Relaxed structures: CoPdNi4

In CoPdNi4, a fraction x of the Pd atoms was replaced by Pt. Every composition used one cell of 12 atoms with 2 of these sites, and the atoms and the lattice relaxed.

CoPdNi4 (Cmmm), spin-polarized, relaxed in PBEsol:
{"group": "Cmmm", "cell": {"a": 3.55, "b": 10.602, "c": 3.562}, "sites": [["Co", "2a", 0, 0, 0], ["Ni", "4i", 0, 0.3305, 0], ["Ni", "4j", 0, 0.1709, 0.5], ["Pd", "2c", 0, 0.5, 0.5]]}

Co2PdPtNi8 (C2/m), spin-polarized, relaxed in HSE06 (doubtful):
{"group": "C2/m", "cell": {"a": 7.258, "b": 7.364, "c": 5.772, "beta": 109.15}, "sites": [["Co", "4e", 0.25, 0.25, 0], ["Ni", "4i", 0.1604, 0, 0.6546], ["Ni", "4i", 0.1634, 0.5, 0.6543], ["Ni", "8j", 0.0855, 0.249, 0.3412], ["Pd", "2b", 0, 0.5, 0], ["Pt", "2a", 0, 0, 0]]}

CoPtNi4 (Cmmm), spin-polarized, relaxed in PBEsol:
{"group": "Cmmm", "cell": {"a": 3.564, "b": 10.635, "c": 3.569}, "sites": [["Co", "2a", 0, 0, 0], ["Ni", "4i", 0, 0.3307, 0], ["Ni", "4j", 0, 0.1703, 0.5], ["Pt", "2c", 0, 0.5, 0.5]]}

CoPtNi4 (started in Cmmm), spin-polarized, relaxed in r2SCAN:
{"group": "P2/m", "cell": {"a": 3.588, "b": 3.587, "c": 5.655, "beta": 108.48}, "sites": [["Co", "1a", 0, 0, 0], ["Ni", "2m", 0.3302, 0, 0.6605], ["Ni", "2n", 0.1711, 0.5, 0.3423], ["Pt", "1e", 0.5, 0.5, 0]]}
